Triclinic BaErMn4O7 from first principles

The starting structure is that of BaTmFe4O7 (I-4), with Tm replaced by Er, and Fe replaced by Mn.

Method
VASP relaxed the atoms and the lattice in PBE+U, with PBE PAW potentials (O, Mn_pv, Ba_sv_GW, Er_3), a 520 eV cutoff, Gaussian smearing of 0.05 eV, U = 3.9 eV on Mn d and 5×5×5 k-points along the computed cell's own vectors. r2SCAN was run once at that geometry, with no U, from the same starting spins. The spins are collinear and spin–orbit coupling is left out, so no moment has an orbital part. An atom's moment is the part within a sphere round it, so the atoms' moments needn't add up to the cell's. In a test, such moments on V to Ni lay typically 0.2 to 0.4 μB from measured ordered moments. In a test, a search of spin orders like the one below ended with antiparallel spins for three in four known antiferromagnets, and with parallel ones for seven in eight ferromagnets.

Computing times, on virtual CPUs of a shared Intel Xeon server
Method | k-points | Work | Runs | Total CPU time
PBE+U (VASP) | 5×5×5 | 1 cell of 13 atoms, relaxed | 26 | 9.9 h
r2SCAN (VASP) | 5×5×5 | 1 cell of 13 atoms, fixed geometry | 1 | 63 min
A total includes any relaxation, mostly from another method's geometry, and further runs for band edges, spin states, other properties or references, whose cells and meshes can differ.

The relaxed crystal lies within 0.1 Å of the higher symmetry Cm. In a test of crystals so near a higher symmetry, about one in twenty had stopped over 1 meV per atom short of its minimum. The 4f electrons of Er are frozen in the core, as in Er³⁺, so no computed moment includes theirs. By Hund's rules the free ion has 9 μB, from spin and orbit together, and a crystal's field can lower that. The PBE+U formation energy is against the pure elements, each relaxed by the same method but with no U on Mn. It includes the fitted corrections of Wang et al. (2021) that the Materials Project uses: −0.687 eV for each O and −1.668 eV for each Mn. In a test on known compounds, such values lay typically 0.05 eV per atom from measured enthalpies, and over 0.18 in one case of ten. It doesn't show whether the crystal is stable against other compounds.

Structure
The crystal is triclinic (P1). Its 13-atom cell in JSON:
{"lattice_angstrom": [[-3.1457, 3.1737, 4.6292], [3.1819, -3.1337, 4.6265], [3.2381, 3.2261, -4.6017]], "species": ["O", "O", "O", "O", "O", "O", "O", "Mn", "Mn", "Mn", "Mn", "Ba", "Er"], "fractional": [[0.2254, 0.7186, 0.9697], [0.8545, 0.3463, 0.1011], [0.2649, 0.1755, 0.4772], [0.6814, 0.7826, 0.4992], [0.6837, 0.7848, 0.9636], [0.266, 0.1766, 0.9676], [0.7577, 0.2354, 0.4956], [0.6378, 0.3919, 0.259], [0.1427, 0.3399, 0.7447], [0.5827, 0.876, 0.2284], [0.6392, 0.395, 0.7725], [0.263, 0.7648, 0.5136], [0.001, 0.0125, 0.008]]}

Spin moments in μB, without the 4f electrons of Er, in the same order of atoms:
PBE+U: 0.03 0.00 0.06 0.00 0.01 0.00 0.03 −4.47 4.47 −3.78 4.51 0.00 0.01
r2SCAN: 0.02 0.00 0.11 −0.04 −0.01 −0.01 0.02 −4.31 4.30 −3.62 4.36 0.00 0.01

Results
Property | Method and value
Net spin moment of the 13-atom cell, without the 4f electrons of Er | PBE+U gives 1.00 μB, r2SCAN gives 0.95 μB
Formation energy | PBE+U gives −2.518 eV/atom
Volume | PBE+U gives 14.62 Å³ per atom

In PBE+U the state given has antiparallel spins that don't cancel, and a gap at the computed k-points. Its spins started with sizes of 5 μB on Mn. The crystal was first relaxed from a start with parallel spins, and two other patterns of signs were then tried at that geometry. The lower lay 42 meV per atom of Mn below the first state, so it was relaxed in its turn and is the one given. The first had parallel spins, with a net moment of 19.00 μB for this cell. An order that wasn't tried may lie lower. The relaxation kept the symmetry of the atoms and their starting spins. Any distortions of under 0.02 Å were then averaged out. The crystal started in the space group I-4 and ended in P1. That change may belong to this one state at 0 K, and need not be seen in a sample.